Relaxed structures from a DFT study of Ni on Mg's site in MgO (Fm-3m)

They can include metastable forms and reference structures, such as a clean host or a free molecule. Learned potentials proposed many of the starting structures, and made any amorphous part.

A periodic cell (Mg79NiO80, charge -1, atomic moments summing to 1 μB), relaxed in r2SCAN:
160
Lattice="-4.204 8.408 8.408 -8.408 8.408 -4.204 -4.204 -8.408 8.408" pbc="T T T"
O -4.204 4.203 -2.102
Mg -8.408 6.328 -2.133
O -6.309 6.302 -2.101
O -8.409 8.407 -1.968
Ni 0 -0.001 0.001
O -4.205 2.105 -0.001
Mg -2.06 2.088 0
Mg -8.41 4.203 -0.001
O -6.304 4.201 0.002
Mg -4.201 4.201 -0.002
Mg -10.504 6.308 -0.003
O -8.409 6.291 0.016
Mg -6.315 6.307 -0.003
Mg -8.41 8.407 0.027
Mg -10.504 10.506 -0.003
Mg -6.306 -0.001 2.102
O -4.206 -0.001 2.104
Mg -2.063 -0.001 2.083
O -10.513 2.104 2.102
Mg -8.417 2.097 2.109
O -6.306 2.1 2.102
Mg -4.196 2.097 2.095
O -2.099 2.103 2.102
Mg -10.516 4.203 2.106
O -8.408 4.199 2.104
Mg -6.306 4.201 2.102
O -4.204 4.199 2.1
O -10.51 6.309 2.104
Mg -8.407 6.299 2.105
O -6.306 6.302 2.102
Mg -10.512 8.407 2.103
O -8.41 8.407 2.107
Mg -6.306 8.407 2.102
O -10.51 10.506 2.104
Mg -8.407 10.515 2.105
Mg -10.516 12.612 2.106
O -2.102 -4.205 4.204
Mg -6.308 -2.104 4.202
O -4.205 -2.1 4.198
O -10.46 -0.001 4.206
Mg -8.412 -0.001 4.205
O -6.308 -0.001 4.204
Mg -4.199 -0.001 4.197
O -2.113 -0.001 4.218
Mg -10.552 2.088 4.205
O -8.407 2.105 4.205
Mg -6.308 2.102 4.202
O -4.205 2.098 4.198
O -10.497 4.226 4.205
Mg -8.411 4.201 4.206
O -6.308 4.201 4.203
Mg -4.203 4.203 4.205
O -2.102 4.203 4.204
Mg -10.502 6.309 4.206
O -8.402 6.307 4.205
Mg -6.298 6.307 4.207
O -4.203 6.292 4.188
O -10.508 8.407 4.204
Mg -8.398 8.407 4.209
O -6.314 8.407 4.188
Mg -10.502 10.505 4.206
O -8.402 10.508 4.205
O -10.497 12.588 4.205
Mg -6.301 -4.204 6.309
O -4.205 -4.181 6.291
Mg -8.417 -2.1 6.301
O -6.309 -2.097 6.304
Mg -4.204 -2.098 6.298
Mg -10.551 -0.001 6.289
O -8.409 -0.001 6.311
Mg -6.311 -0.001 6.305
O -4.208 -0.001 6.306
Mg -12.612 2.078 6.275
O -10.513 2.104 6.307
Mg -8.417 2.098 6.301
O -6.309 2.096 6.304
Mg -4.204 2.096 6.298
O -12.612 4.226 6.321
Mg -10.515 4.204 6.303
O -8.408 4.203 6.306
Mg -6.301 4.202 6.309
O -4.205 4.18 6.291
Mg -12.613 6.31 6.315
O -10.508 6.31 6.308
Mg -8.399 6.308 6.311
O -6.303 6.302 6.306
Mg -4.204 6.328 6.338
O -12.608 8.407 6.306
Mg -10.505 8.407 6.307
O -8.407 8.407 6.302
Mg -6.265 8.407 6.324
Mg -12.613 10.505 6.315
O -10.508 10.504 6.308
Mg -8.399 10.506 6.311
O -12.612 12.588 6.321
Mg -10.515 12.61 6.303
O -4.204 -6.147 8.408
O -6.32 -4.182 8.407
Mg -4.204 -4.163 8.408
O -8.414 -2.101 8.407
Mg -6.315 -2.098 8.406
O -4.204 -2.089 8.408
O -10.503 -0.001 8.424
Mg -8.418 -0.001 8.404
O -6.309 -0.001 8.409
Mg -4.204 -0.001 8.408
O -12.613 2.115 8.424
Mg -10.518 2.099 8.405
O -8.414 2.1 8.407
Mg -6.315 2.097 8.406
O -4.204 2.088 8.408
Mg -12.614 4.203 8.408
O -10.508 4.205 8.409
Mg -8.405 4.206 8.406
O -6.319 4.18 8.408
Mg -4.204 4.162 8.408
O -4.204 6.145 8.408
O -12.612 6.308 8.414
Mg -10.508 6.305 8.41
O -8.409 6.301 8.407
Mg -6.264 6.318 8.408
O -14.703 8.407 8.394
Mg -12.617 8.407 8.416
O -10.509 8.407 8.408
Mg -8.404 8.407 8.408
O -6.357 8.407 8.407
O -12.612 10.506 8.414
Mg -10.508 10.51 8.41
Mg -6.3 -4.205 10.507
Mg -8.409 -2.109 10.507
O -6.307 -2.1 10.508
O -8.406 -0.001 10.506
Mg -6.304 -0.001 10.51
O -10.51 2.105 10.51
Mg -8.409 2.107 10.507
O -6.307 2.097 10.508
O -12.612 4.207 10.512
Mg -10.51 4.206 10.51
O -8.408 4.207 10.508
Mg -6.3 4.203 10.507
O -14.717 6.303 10.51
Mg -12.621 6.31 10.517
O -10.51 6.306 10.51
Mg -8.4 6.31 10.504
O -6.303 6.302 10.51
Mg -14.753 8.407 10.53
O -12.61 8.407 10.508
Mg -6.313 -2.1 12.616
Mg -8.407 -0.001 12.585
Mg -10.502 2.099 12.616
O -8.407 2.115 12.596
Mg -6.313 2.098 12.616
Mg -12.615 4.206 12.614
O -10.512 4.205 12.611
Mg -8.407 4.203 12.613
Mg -14.757 6.318 12.613
O -12.611 6.301 12.614
O -8.407 -0.001 14.581
O -10.507 2.104 14.714
Mg -8.408 2.078 14.746

A periodic cell (Mg79NiO80, charge +1, atomic moments summing to 1 μB), relaxed in r2SCAN:
160
Lattice="-4.204 8.408 8.408 -8.408 8.408 -4.204 -4.204 -8.408 8.408" pbc="T T T"
O -4.204 4.204 -2.102
Mg -8.408 6.317 -2.078
O -6.312 6.313 -2.107
O -8.406 8.408 -2.078
Ni 0 0 0
O -4.19 2.082 0
Mg -2.105 2.107 0
Mg -8.409 4.205 0.003
O -6.305 4.2 -0.001
Mg -4.203 4.202 -0.001
Mg -10.508 6.304 0.008
O -8.406 6.306 0.008
Mg -6.303 6.303 0.006
O -10.505 8.408 0.009
Mg -8.407 8.408 0.034
Mg -10.508 10.512 0.008
Mg -6.306 0 2.102
O -4.184 0 2.087
Mg -2.086 0 2.128
O -10.518 2.094 2.106
Mg -8.412 2.101 2.099
O -6.306 2.096 2.102
Mg -4.2 2.101 2.105
O -2.094 2.095 2.098
Mg -10.511 4.201 2.101
O -8.411 4.198 2.108
Mg -6.306 4.2 2.102
O -4.201 4.199 2.096
O -10.512 6.302 2.108
Mg -8.409 6.302 2.108
O -6.306 6.303 2.102
Mg -10.509 8.408 2.11
O -8.408 8.408 2.111
Mg -6.306 8.408 2.102
O -10.512 10.514 2.108
Mg -8.409 10.514 2.108
Mg -10.511 12.615 2.101
O -2.102 -4.204 4.204
Mg -6.3 -2.104 4.204
O -4.199 -2.103 4.205
O -10.649 0 4.204
Mg -8.363 0 4.203
O -6.294 0 4.201
Mg -4.197 0 4.208
Mg -10.508 2.107 4.204
O -8.422 2.082 4.204
Mg -6.3 2.103 4.204
O -4.199 2.103 4.205
O -10.527 4.189 4.206
Mg -8.409 4.202 4.205
O -6.307 4.2 4.205
Mg -4.204 4.204 4.2
O -2.102 4.204 4.204
Mg -10.509 6.309 4.207
O -8.411 6.303 4.209
Mg -6.309 6.303 4.198
O -4.206 6.306 4.196
O -10.506 8.408 4.211
Mg -8.407 8.408 4.205
O -6.306 8.408 4.199
Mg -10.509 10.507 4.207
O -8.411 10.513 4.209
O -10.527 12.627 4.206
Mg -6.305 -4.206 6.303
O -4.204 -4.22 6.321
Mg -8.41 -2.102 6.308
O -6.306 -2.102 6.304
Mg -4.203 -2.099 6.305
Mg -10.522 0 6.331
O -8.423 0 6.287
Mg -6.299 0 6.307
O -4.2 0 6.308
Mg -12.612 2.091 6.331
O -10.516 2.096 6.301
Mg -8.41 2.102 6.308
O -6.306 2.102 6.304
Mg -4.203 2.099 6.305
O -12.612 4.188 6.291
Mg -10.511 4.203 6.309
O -8.408 4.204 6.306
Mg -6.305 4.205 6.303
O -4.204 4.22 6.321
Mg -12.613 6.309 6.306
O -10.51 6.306 6.308
Mg -8.406 6.306 6.304
O -6.3 6.312 6.311
Mg -4.205 6.317 6.281
O -12.616 8.408 6.304
Mg -10.517 8.408 6.305
O -8.393 8.408 6.325
Mg -6.294 8.408 6.281
Mg -12.613 10.507 6.306
O -10.51 10.51 6.308
Mg -8.406 10.51 6.304
O -12.612 12.628 6.291
Mg -10.511 12.614 6.309
O -4.204 -6.434 8.408
O -6.289 -4.219 8.406
Mg -4.204 -4.164 8.408
O -8.406 -2.105 8.403
Mg -6.307 -2.099 8.405
O -4.204 -2.097 8.408
O -10.51 0 8.413
Mg -8.409 0 8.407
O -6.31 0 8.401
Mg -4.204 0 8.408
O -12.61 2.102 8.416
Mg -10.507 2.105 8.414
O -8.406 2.105 8.403
Mg -6.307 2.099 8.405
O -4.204 2.097 8.408
Mg -12.612 4.204 8.412
O -10.509 4.208 8.407
Mg -8.407 4.206 8.407
O -6.289 4.219 8.406
Mg -4.204 4.164 8.408
O -12.617 6.305 8.406
Mg -10.516 6.305 8.408
O -8.394 6.326 8.408
Mg -6.309 6.301 8.408
O -4.204 6.434 8.408
Mg -12.62 8.408 8.403
O -10.522 8.408 8.411
Mg -8.453 8.408 8.409
O -6.167 8.408 8.408
O -12.617 10.511 8.406
Mg -10.516 10.511 8.408
Mg -6.305 -4.207 10.511
Mg -8.407 -2.106 10.504
O -6.305 -2.106 10.504
O -8.409 0 10.5
Mg -6.307 0 10.502
O -10.51 2.105 10.51
Mg -8.407 2.106 10.504
O -6.304 2.106 10.503
O -12.615 4.209 10.516
Mg -10.51 4.208 10.51
O -8.405 4.21 10.504
Mg -6.305 4.207 10.511
O -14.723 6.313 10.514
Mg -12.617 6.307 10.507
O -10.51 6.312 10.51
Mg -8.404 6.307 10.513
O -6.298 6.313 10.506
Mg -14.73 8.408 10.484
O -12.632 8.408 10.525
Mg -6.308 -2.104 12.604
Mg -8.409 0 12.578
O -6.311 0 12.603
Mg -10.513 2.105 12.606
O -8.41 2.102 12.604
Mg -6.308 2.104 12.604
Mg -12.613 4.206 12.613
O -10.511 4.208 12.613
Mg -8.408 4.203 12.608
Mg -14.712 6.301 12.612
O -12.627 6.325 12.612
O -8.41 0 14.69
O -10.504 2.095 14.719
Mg -8.408 2.09 14.689

A periodic cell (Mg38NiO39, charge +1, net moment 1 μB), relaxed in HSE06:
78
Lattice="-6.306 4.204 6.306 -6.306 -6.306 4.204 6.306 4.204 6.306" pbc="T T T"
O -2.097 -2.101 2.099
Mg -2.087 -0.002 2.121
O 0.001 -0.003 2.119
Mg -4.202 -4.203 4.198
O -4.225 -2.115 4.199
Mg -2.107 -2.106 4.202
Mg -4.202 0.005 4.199
O -2.106 -0.001 4.206
Mg 0.001 0 4.226
O -4.209 2.105 4.202
Mg -2.106 2.102 4.203
O 0.001 2.101 4.208
Mg 2.108 2.102 4.203
Mg -6.305 -4.223 6.325
O -4.209 -4.211 6.299
O -6.305 -2.125 6.29
Mg -4.201 -2.111 6.302
O -2.106 -2.104 6.295
Mg -6.305 -0.039 6.304
O -4.224 0.009 6.302
Mg -2.107 0 6.299
O 0.001 0.003 6.304
Mg -4.202 2.097 6.303
O -2.118 2.119 6.306
Mg 0.001 2.098 6.304
O 2.12 2.119 6.306
O -6.305 2.252 6.302
O -8.421 -2.103 8.418
Mg -6.305 -2.11 8.403
O -4.188 -2.103 8.418
Mg -2.087 -2.104 8.38
Mg -8.41 -0.001 8.403
O -6.305 0.006 8.387
Mg -4.2 -0.001 8.403
O -2.097 -0.005 8.402
Mg 0.001 -0.014 8.383
Mg -6.305 2.113 8.424
O -4.207 2.103 8.405
Mg -2.104 2.099 8.404
O 0.001 2.092 8.42
Mg 2.106 2.099 8.404
Mg -4.217 4.202 8.428
O -2.115 4.201 8.389
Mg 0.001 4.208 8.404
O 2.118 4.201 8.389
O -10.672 -2.104 10.505
Mg -8.369 -2.104 10.506
O -6.305 -2.104 10.506
Mg -4.241 -2.104 10.506
O -1.938 -2.104 10.506
O 0.001 -0.153 10.505
O -8.423 -0.021 10.501
Mg -6.305 0.001 10.503
O -4.186 -0.021 10.501
Mg -2.101 0.001 10.504
O -6.305 2.095 10.503
Mg -4.197 2.098 10.508
O -2.08 2.089 10.505
Mg 0.001 2.137 10.502
O -4.197 4.203 10.512
Mg -2.102 4.209 10.505
O 0.001 4.223 10.517
O -2.095 6.309 10.508
Mg 0.001 6.322 10.482
Mg -8.412 -0.004 12.604
O -6.305 -0.003 12.599
Mg -4.198 -0.004 12.604
O -2.095 -0.007 12.605
Mg -6.305 2.099 12.581
O -4.197 2.1 12.601
Mg -2.102 2.093 12.609
Mg -4.197 4.204 12.605
O -2.08 4.213 12.608
Mg -2.101 6.301 12.609
O -6.305 2.101 14.688
Mg -4.217 2.1 14.685
O -4.207 4.199 14.708
Ni -6.305 2.1 16.812

A periodic cell (Mg38NiO39, net moment 2 μB), relaxed in HSE06:
78
Lattice="-6.306 4.204 6.306 -6.306 -6.306 4.204 6.306 4.204 6.306" pbc="T T T"
O -2.1 -2.101 2.096
Mg -2.098 -0.001 2.096
O 0.001 -0.001 2.099
Mg -4.208 -4.207 4.199
O -4.201 -2.1 4.198
Mg -2.101 -2.103 4.198
Mg -4.202 0.002 4.201
O -2.102 -0.001 4.202
Mg 0 0 4.204
O -4.205 2.104 4.203
Mg -2.1 2.1 4.2
O 0.001 2.099 4.202
Mg 2.102 2.1 4.199
Mg -6.304 -4.207 6.299
O -4.203 -4.209 6.298
O -6.306 -2.1 6.3
Mg -4.202 -2.107 6.301
O -2.101 -2.105 6.301
Mg -6.305 -0.006 6.303
O -4.204 -0.003 6.303
Mg -2.102 -0.003 6.305
O 0.001 -0.004 6.299
O -6.306 2.1 6.302
Mg -4.207 2.103 6.303
O -2.101 2.101 6.303
Mg 0.001 2.097 6.305
O 2.101 2.1 6.303
O 0.002 4.201 6.302
Mg 2.095 4.201 6.302
O 4.202 4.202 6.303
O -8.408 -2.105 8.403
Mg -6.306 -2.108 8.401
O -4.205 -2.105 8.404
Mg -2.099 -2.104 8.407
Mg -8.405 -0.002 8.403
O -6.303 -0.004 8.402
Mg -4.202 -0.003 8.404
O -2.098 -0.004 8.406
Mg 0.002 -0.005 8.406
Mg -6.306 2.104 8.401
O -4.205 2.103 8.401
Mg -2.1 2.1 8.405
O 0 2.103 8.405
Mg 2.102 2.101 8.403
Mg -4.207 4.203 8.4
O -2.101 4.203 8.402
Mg 0 4.205 8.406
O 2.102 4.204 8.404
O -10.504 -2.103 10.504
Mg -8.396 -2.104 10.505
O -8.408 -0.002 10.503
Mg -6.307 -0.001 10.502
O -4.205 -0.002 10.505
Mg -2.099 -0.006 10.505
O -0.001 0 10.505
O -6.302 2.102 10.507
Mg -4.199 2.1 10.504
O -2.099 2.101 10.505
Mg 0.003 2.106 10.504
O -4.204 4.202 10.506
Mg -2.103 4.204 10.506
O 0.001 4.201 10.507
O -2.099 6.306 10.508
Mg 0 6.307 10.509
Mg -8.405 -0.002 12.606
O -6.303 -0.001 12.606
Mg -4.202 -0.002 12.608
O -2.099 -0.004 12.605
Mg -6.306 2.098 12.602
O -4.204 2.099 12.606
Mg -2.102 2.097 12.606
Mg -4.201 4.201 12.608
O -2.1 4.2 12.608
Mg -2.099 6.307 12.608
O -6.305 2.099 14.707
Mg -4.207 2.1 14.712
O -4.203 4.199 14.711
Ni -6.305 2.102 16.812

A periodic cell (Mg38NiO39, charge -1, net moment 1 μB), relaxed in HSE06:
78
Lattice="-6.306 4.204 6.306 -6.306 -6.306 4.204 6.306 4.204 6.306" pbc="T T T"
O -2.1 -2.107 2.092
Mg -2.071 -0.003 2.076
O -0.003 -0.002 2.222
Mg -4.242 -4.221 4.194
O -4.194 -2.091 4.189
Mg -2.107 -2.104 4.19
Mg -4.202 0.002 4.197
O -2.113 0.002 4.206
Mg -0.002 0.002 4.221
O -4.209 2.099 4.195
Mg -2.105 2.1 4.199
O -0.002 2.113 4.208
Mg 2.101 2.1 4.199
Mg -6.309 -4.23 6.268
O -4.21 -4.209 6.297
O -6.308 -2.099 6.31
Mg -4.202 -2.111 6.295
O -2.113 -2.112 6.287
Mg -6.308 -0.038 6.305
O -4.193 -0.019 6.303
Mg -2.106 -0.006 6.302
O -0.002 0.006 6.292
O -6.309 1.945 6.299
Mg -4.244 2.112 6.298
O -2.107 2.096 6.3
Mg -0.003 2.097 6.302
O 2.101 2.095 6.3
O -8.413 -2.109 8.397
Mg -6.309 -2.113 8.399
O -4.204 -2.108 8.397
Mg -2.07 -2.107 8.416
Mg -8.412 -0.008 8.401
O -6.309 -0.02 8.417
Mg -4.205 -0.008 8.401
O -2.102 -0.003 8.401
Mg -0.003 -0.027 8.427
Mg -6.307 2.122 8.371
O -4.209 2.097 8.397
Mg -2.105 2.103 8.398
O -0.001 2.115 8.38
Mg 2.102 2.103 8.397
Mg -4.241 4.201 8.382
O -2.107 4.203 8.401
Mg -0.003 4.207 8.399
O 2.101 4.203 8.401
O -10.456 -2.106 10.501
Mg -8.41 -2.106 10.501
O -6.308 -2.106 10.501
Mg -4.207 -2.106 10.501
O -2.161 -2.105 10.501
O -8.412 -0.001 10.498
Mg -6.308 -0.003 10.496
O -4.204 -0.001 10.499
Mg -2.068 -0.017 10.5
O -0.002 0.149 10.499
O -6.309 2.088 10.507
Mg -4.205 2.1 10.496
O -2.118 2.113 10.496
Mg -0.003 2.133 10.493
O -4.197 4.206 10.512
Mg -2.108 4.205 10.503
O -0.002 4.194 10.489
O -2.101 6.303 10.501
Mg -0.002 6.325 10.53
Mg -8.411 -0.006 12.599
O -6.309 -0.019 12.59
Mg -4.206 -0.006 12.6
O -2.102 -0.005 12.603
Mg -6.308 2.093 12.577
O -4.197 2.092 12.592
Mg -2.108 2.093 12.601
Mg -4.204 4.198 12.608
O -2.117 4.186 12.609
Mg -2.069 6.316 12.604
O -6.309 2.097 14.575
Mg -4.241 2.097 14.722
O -4.21 4.201 14.707
Ni -6.308 2.099 16.808

A periodic cell (Mg38NiO39, net moment 2 μB), relaxed in DD-RSH-CAM:
78
Lattice="-6.306 4.204 6.306 -6.306 -6.306 4.204 6.306 4.204 6.306" pbc="T T T"
O -2.1 -2.102 2.097
Mg -2.099 -0.001 2.095
O 0.001 -0.002 2.106
Mg -4.204 -4.209 4.198
O -4.203 -2.104 4.198
Mg -2.103 -2.103 4.2
Mg -4.202 -0.002 4.201
O -2.102 -0.001 4.2
Mg 0.001 0 4.206
O -4.204 2.1 4.201
Mg -2.1 2.1 4.201
O 0.001 2.101 4.2
Mg 2.102 2.1 4.201
Mg -6.305 -4.208 6.298
O -4.204 -4.206 6.3
O -6.305 -2.104 6.301
Mg -4.202 -2.104 6.301
O -2.102 -2.105 6.301
Mg -6.305 -0.009 6.303
O -4.202 -0.002 6.303
Mg -2.102 -0.003 6.301
O 0.001 -0.002 6.302
O -6.305 2.091 6.302
Mg -4.204 2.103 6.303
O -2.099 2.099 6.303
Mg 0.001 2.099 6.303
O 2.102 2.099 6.303
O -8.405 -2.106 8.403
Mg -6.304 -2.105 8.402
O -4.204 -2.106 8.403
Mg -2.099 -2.105 8.406
Mg -8.407 -0.003 8.403
O -6.306 -0.002 8.404
Mg -4.205 -0.003 8.403
O -2.101 -0.004 8.404
Mg 0 -0.005 8.406
Mg -6.305 2.103 8.401
O -4.203 2.102 8.403
Mg -2.099 2.102 8.404
O 0.001 2.1 8.403
Mg 2.102 2.102 8.404
Mg -4.204 4.204 8.401
O -2.099 4.204 8.404
Mg 0.001 4.203 8.405
O 2.102 4.204 8.404
O -10.5 -2.104 10.505
Mg -8.4 -2.104 10.506
O -6.306 -2.104 10.506
Mg -4.211 -2.104 10.506
O -2.111 -2.104 10.505
O -8.405 -0.001 10.504
Mg -6.304 0 10.505
O -4.203 -0.001 10.504
Mg -2.098 -0.005 10.504
O 0.002 0.007 10.505
O -6.306 2.101 10.505
Mg -4.203 2.101 10.506
O -2.103 2.1 10.505
Mg 0 2.107 10.504
O -4.202 4.203 10.505
Mg -2.101 4.202 10.507
O 0.001 4.203 10.506
O -2.1 6.305 10.507
Mg 0.001 6.307 10.509
Mg -8.407 -0.002 12.606
O -6.306 -0.002 12.608
Mg -4.205 -0.002 12.606
O -2.101 -0.002 12.606
Mg -6.305 2.099 12.601
O -4.202 2.099 12.608
Mg -2.101 2.1 12.606
Mg -4.202 4.201 12.607
O -2.102 4.202 12.609
Mg -2.099 6.307 12.609
O -6.304 2.1 14.7
Mg -4.204 2.099 14.712
O -4.205 4.2 14.71
Ni -6.305 2.1 16.812

A periodic cell (Mg38NiO39, charge -1, net moment 1 μB), relaxed in DD-RSH-CAM:
78
Lattice="-6.306 4.204 6.306 -6.306 -6.306 4.204 6.306 4.204 6.306" pbc="T T T"
O -2.098 -2.107 2.092
Mg -2.074 -0.002 2.076
O -0.003 -0.001 2.223
Mg -4.24 -4.22 4.193
O -4.192 -2.09 4.188
Mg -2.107 -2.103 4.192
Mg -4.202 0 4.197
O -2.114 0.003 4.206
Mg -0.002 0.003 4.217
O -4.21 2.099 4.195
Mg -2.104 2.101 4.2
O -0.002 2.115 4.208
Mg 2.1 2.101 4.2
Mg -6.309 -4.225 6.27
O -4.211 -4.208 6.297
O -6.308 -2.095 6.31
Mg -4.201 -2.11 6.295
O -2.113 -2.113 6.286
Mg -6.308 -0.035 6.305
O -4.191 -0.02 6.304
Mg -2.105 -0.006 6.301
O -0.002 0.007 6.288
O -6.31 1.941 6.299
Mg -4.241 2.11 6.299
O -2.105 2.094 6.301
Mg -0.004 2.097 6.301
O 2.098 2.094 6.3
O -8.411 -2.109 8.396
Mg -6.309 -2.112 8.399
O -4.207 -2.109 8.396
Mg -2.074 -2.107 8.416
Mg -8.413 -0.01 8.402
O -6.309 -0.022 8.419
Mg -4.206 -0.009 8.402
O -2.101 -0.003 8.4
Mg -0.003 -0.024 8.424
Mg -6.307 2.119 8.374
O -4.209 2.098 8.397
Mg -2.104 2.104 8.397
O -0.001 2.116 8.379
Mg 2.103 2.104 8.396
Mg -4.238 4.202 8.383
O -2.106 4.204 8.402
Mg -0.003 4.207 8.399
O 2.099 4.204 8.402
O -10.442 -2.106 10.501
Mg -8.408 -2.106 10.501
O -6.308 -2.106 10.501
Mg -4.208 -2.106 10.501
O -2.174 -2.105 10.501
O -8.409 0 10.498
Mg -6.308 -0.003 10.496
O -4.207 0 10.498
Mg -2.07 -0.016 10.499
O -0.002 0.153 10.499
O -6.309 2.088 10.51
Mg -4.206 2.101 10.497
O -2.12 2.114 10.495
Mg -0.003 2.13 10.492
O -4.196 4.207 10.512
Mg -2.108 4.204 10.503
O -0.002 4.19 10.488
O -2.1 6.303 10.502
Mg -0.002 6.32 10.528
Mg -8.411 -0.006 12.598
O -6.309 -0.02 12.59
Mg -4.207 -0.006 12.598
O -2.101 -0.004 12.603
Mg -6.308 2.092 12.581
O -4.196 2.091 12.592
Mg -2.108 2.095 12.601
Mg -4.205 4.198 12.607
O -2.119 4.185 12.609
Mg -2.072 6.315 12.605
O -6.309 2.096 14.575
Mg -4.238 2.097 14.721
O -4.212 4.201 14.707
Ni -6.308 2.099 16.807

A periodic cell (Mg38NiO39, charge +1, net moment 3 μB), relaxed in DD-RSH-CAM:
78
Lattice="-6.306 4.204 6.306 -6.306 -6.306 4.204 6.306 4.204 6.306" pbc="T T T"
O 0.003 -0.002 2.01
O -2.097 -2.101 2.093
Mg -2.11 -0.004 2.109
Mg -4.192 -4.195 4.199
O -4.214 -2.107 4.2
Mg -2.106 -2.104 4.194
Mg -4.201 0.001 4.199
O -2.09 -0.002 4.197
Mg 0.001 0 4.223
O -4.206 2.104 4.204
Mg -2.102 2.101 4.197
O 0.003 2.09 4.195
Mg 2.108 2.099 4.196
Mg -6.305 -4.198 6.31
O -4.208 -4.209 6.297
O -6.304 -2.118 6.293
Mg -4.199 -2.106 6.302
O -2.088 -2.103 6.303
Mg -6.306 -0.03 6.303
O -4.214 0.003 6.3
Mg -2.105 -0.002 6.307
O 0.001 -0.011 6.307
Mg -4.193 2.09 6.303
O -2.106 2.109 6.3
Mg 0.001 2.099 6.305
O 2.108 2.11 6.299
O -6.307 2.179 6.306
Mg -2.072 4.202 6.301
O 4.292 4.2 6.3
O -8.414 -2.104 8.413
Mg -6.307 -2.104 8.401
O -4.2 -2.105 8.414
Mg -2.112 -2.102 8.392
Mg -8.409 0 8.405
O -6.305 0.003 8.392
Mg -4.201 -0.002 8.404
O -2.098 -0.003 8.408
Mg 0.001 0.007 8.392
Mg -6.304 2.091 8.415
O -4.206 2.102 8.399
Mg -2.103 2.1 8.403
O 0.002 2.095 8.415
Mg 2.106 2.099 8.402
Mg -4.192 4.201 8.416
O -2.104 4.204 8.393
Mg 0.002 4.202 8.406
O 2.11 4.202 8.394
O -10.595 -2.101 10.508
O -6.305 -2.104 10.506
Mg -4.232 -2.104 10.506
O 0.003 -0.081 10.501
O -8.411 -0.011 10.508
Mg -6.304 0 10.502
O -4.197 -0.011 10.507
Mg -2.111 0.008 10.504
O -6.306 2.11 10.499
Mg -4.201 2.1 10.5
O -2.092 2.095 10.507
Mg 0 2.128 10.504
O -4.215 4.201 10.504
Mg -2.104 4.204 10.505
O 0.001 4.216 10.514
O -2.096 6.308 10.51
Mg 0.001 6.296 10.498
Mg -8.412 -0.001 12.611
O -6.307 0.008 12.612
Mg -4.202 -0.003 12.61
O -2.099 -0.006 12.603
Mg -6.304 2.098 12.584
O -4.213 2.1 12.61
Mg -2.102 2.097 12.608
Mg -4.2 4.202 12.613
O -2.092 4.206 12.607
Mg -2.111 6.293 12.608
Mg -4.194 2.102 14.698
O -4.206 4.199 14.714
O -6.308 2.101 14.797
Ni -6.305 2.1 16.811

A periodic cell (Mg38NiO39, charge +2), relaxed in HSE06:
78
Lattice="-6.306 4.204 6.306 -6.306 -6.306 4.204 6.306 4.204 6.306" pbc="T T T"
O 0.004 -0.001 1.911
O -2.097 -2.094 2.093
Mg -2.112 0.001 2.115
Mg -4.186 -4.19 4.205
O -4.222 -2.109 4.208
Mg -2.107 -2.102 4.194
Mg -4.196 0.012 4.202
O -2.081 -0.001 4.196
O -4.212 2.113 4.21
Mg -2.106 2.103 4.204
O -0.002 2.075 4.199
Mg 2.104 2.102 4.205
Mg 0.002 0.002 4.277
Mg -6.305 -4.2 6.322
O -4.21 -4.212 6.3
O -6.305 -2.134 6.289
Mg -4.196 -2.11 6.309
O -2.081 -2.098 6.314
Mg -6.305 -0.072 6.307
O -4.224 0.011 6.302
Mg -2.109 0.003 6.316
O 0 -0.015 6.34
Mg -4.185 2.091 6.305
O -2.107 2.123 6.309
Mg 0.006 2.101 6.319
O 2.118 2.123 6.31
O -6.301 2.294 6.303
O -8.414 -2.103 8.427
Mg -6.301 -2.113 8.405
O -4.188 -2.103 8.427
Mg -2.112 -2.099 8.395
Mg -8.41 0.002 8.407
O -6.306 0.007 8.378
Mg -4.2 0.001 8.406
O -2.094 -0.005 8.417
Mg 0.001 0.017 8.406
Mg -6.307 2.089 8.41
O -4.213 2.11 8.399
Mg -2.107 2.104 8.409
O -0.002 2.098 8.438
Mg 2.103 2.104 8.41
Mg -4.186 4.205 8.421
O -2.108 4.208 8.389
Mg 0.005 4.219 8.412
O 2.118 4.209 8.389
O -10.702 -2.1 10.51
Mg -8.341 -2.1 10.51
O -6.306 -2.1 10.51
Mg -4.271 -2.1 10.51
O -1.911 -2.1 10.51
Ni -0.001 -2.1 10.51
O 0.004 -0.189 10.513
O -8.415 -0.017 10.507
Mg -6.302 0.005 10.497
O -4.189 -0.017 10.507
Mg -2.112 0.015 10.511
O -6.304 2.12 10.476
Mg -4.195 2.101 10.5
O -2.08 2.095 10.514
Mg 0.002 2.177 10.509
O -4.223 4.202 10.501
Mg -2.108 4.216 10.509
O 0.001 4.239 10.527
O -2.096 6.317 10.516
Mg -0.001 6.306 10.495
Mg -6.305 2.103 12.539
Mg -8.411 0.003 12.612
O -6.306 0.031 12.617
Mg -4.2 0.003 12.611
O -2.094 -0.008 12.606
O -4.223 2.107 12.621
Mg -2.108 2.093 12.614
Mg -4.196 4.208 12.622
O -2.081 4.214 12.609
Mg -2.111 6.295 12.611
Mg -4.186 2.105 14.701
O -4.21 4.199 14.723
O -6.302 2.107 14.905
